Relaxed structures from a DFT study of O on P's site in BP (F-43m)

They can include metastable forms and reference structures, such as a clean host or a free molecule. Learned potentials proposed many of the starting structures, and made any amorphous part.

A periodic cell (B27OP26, charge -1), relaxed in DD-RSH-CAM:
54
Lattice="-6.8043 0 6.8043 0 6.8043 6.8043 -6.8043 6.8043 0" pbc="T T T"
B -4.53 2.274 2.257
B -6.807 4.553 2.268
B -9.056 6.8 2.269
B -4.734 7.011 2.296
B -6.6 8.868 2.295
P -3.393 3.41 3.381
P -5.689 5.7 3.401
P -7.909 7.917 3.4
B -2.246 2.262 4.506
B -9.069 4.538 4.544
B -4.543 4.557 4.506
B -6.819 6.788 4.58
B -4.516 9.091 4.58
P -5.662 3.404 5.641
P -10.203 7.945 5.641
P -7.948 5.659 5.695
P -3.403 5.674 5.653
P -5.667 7.94 5.679
P -7.932 10.205 5.653
B -4.418 2.385 6.657
B -0.113 6.69 6.658
B -9.045 2.261 6.808
B -6.793 4.513 6.808
B -2.265 4.538 6.8
B -11.346 4.563 6.808
B -9.095 6.814 6.808
B -4.529 6.801 6.812
B -6.806 9.078 6.812
P -7.85 3.317 7.944
P -5.664 5.658 7.931
P -10.288 5.758 7.944
P -7.949 7.944 7.931
P -3.386 7.937 7.931
P -10.225 10.186 7.916
P -5.671 10.221 7.931
P -7.914 12.498 7.917
O -12.472 7.94 8.461
B -9.069 4.538 9.052
B -6.805 6.802 9.061
B -9.084 9.08 9.073
B -11.332 11.326 9.072
P -7.941 5.665 10.185
P -5.668 7.94 10.187
P -10.229 7.962 10.205
P -12.451 10.18 10.206
P -7.943 10.215 10.188
P -10.197 12.468 10.188
B -6.793 4.518 11.311
B -9.088 6.813 11.311
B -4.529 6.802 11.327
B -6.806 9.078 11.327
P -7.936 7.935 12.445
P -12.477 12.476 12.445
P -10.191 10.221 12.499

A periodic cell (B27OP26, net moment 1 μB), relaxed in r2SCAN with forces of up to 0.14 eV/Å left:
54
Lattice="-6.8043 0 6.8043 0 6.8043 6.8043 -6.8043 6.8043 0" pbc="T T T"
B -6.749 6.86 0.195
B -4.726 6.869 2.208
B -6.742 8.876 2.21
B -4.543 2.263 2.282
B -2.27 4.531 2.276
P -3.403 3.402 3.397
P -5.706 5.666 3.402
P -7.943 7.902 3.402
B -2.245 2.272 4.518
B -0.004 4.532 4.535
B -4.535 4.559 4.519
B -2.269 6.8 4.535
B -6.8 2.268 4.561
B -11.34 6.81 4.561
B -6.822 6.788 4.565
B -4.544 9.065 4.554
P -5.659 3.416 5.656
P -7.955 5.654 5.684
P -3.401 5.675 5.662
P -5.681 7.928 5.677
P -10.19 7.951 5.653
P -7.935 10.207 5.663
B -4.383 2.418 6.66
B -6.8 4.522 6.809
B -2.247 4.558 6.803
B -9.088 6.809 6.809
B -4.54 6.797 6.814
B -6.812 9.068 6.815
B -2.282 9.065 6.816
B -4.546 11.331 6.816
P -7.904 3.344 7.92
P -10.263 5.706 7.922
P -5.675 5.659 7.938
P -7.951 7.933 7.94
P -3.412 7.927 7.947
P -10.194 10.22 7.923
P -5.684 10.199 7.948
P -7.944 12.471 7.977
O -12.711 7.706 8.173
B -6.808 6.801 9.079
B -9.09 9.072 9.073
B -11.343 11.323 9.073
B -6.828 11.314 9.103
B -9.1 13.588 9.102
P -7.942 5.664 10.202
P -5.678 7.932 10.216
P -10.269 7.953 10.163
P -12.461 10.141 10.164
P -7.958 10.181 10.223
P -10.231 12.456 10.221
B -9.086 11.328 11.359
P -7.91 7.946 12.523
P -10.219 10.196 12.482
P -12.47 12.505 12.522
